Crystal record: Pb2Si3Ge5 (Cm)

Pb2Si3Ge5 was modelled from Sn2Si3Ge5 (Cm; itself made from SiGe by substitution) by replacing Sn by Pb.

Method
Structure relaxed by PBE in the program VASP. Relaxed separately: the machine-learned potential PET-OMat-S.

Computing times, on virtual CPUs of a shared server
Method | k-points | One run
PBE (VASP) | 7×7×7 | 3.9 min on 8 CPUs
rSCAN (VASP) | 7×7×7 | 6.7 min on 2 CPUs
PET-OMat-S | n/a | under 1 s on 1 CPU
One run is the wall time to compute the 10-atom cell from scratch, at fixed geometry with those k-points, plus any analysis of its bands, orbitals and charges, which differs between methods.

The density of states is a broadened average over interpolated bands, and can be 20% or more from the value at the Fermi level itself.

Structure
Monoclinic, Cm (No. 8), with a = 13.818 Å, b = 4.143 Å, c = 10.321 Å, β = 118.7°
Si 2a (0.3986, 0, 0.6008), 2a (0.1892, 0, 0.7789), 2a (0.6101, 0, 0.4209)
Ge 2a (0.3783, 0, 0.8220), 2a (0.8018, 0, 0.4716), 2a (0.2010, 0, 0.0200), 2a (0.5924, 0, 0.6472), 2a (0.0255, 0, 0.2835)
Pb 2a (0.9972, 0, 0.9991), 2a (0.8059, 0, 0.2059)

Properties
Method | Formation energy (eV/atom) | Volume per atom (Å³) | Bulk modulus (GPa) | Density of states within 0.4 eV of E_F (states/eV per atom)
PBE | 0.176 | 25.91 | n/a | 0.13
PET-OMat-S | 0.175 | 25.92 | 52 | n/a

It has no band gap in PBE.

Stability
At 0 K, PET-OMat-S finds no imaginary vibration in a supercell of 80 atoms. In PBE it is unstable against its elements.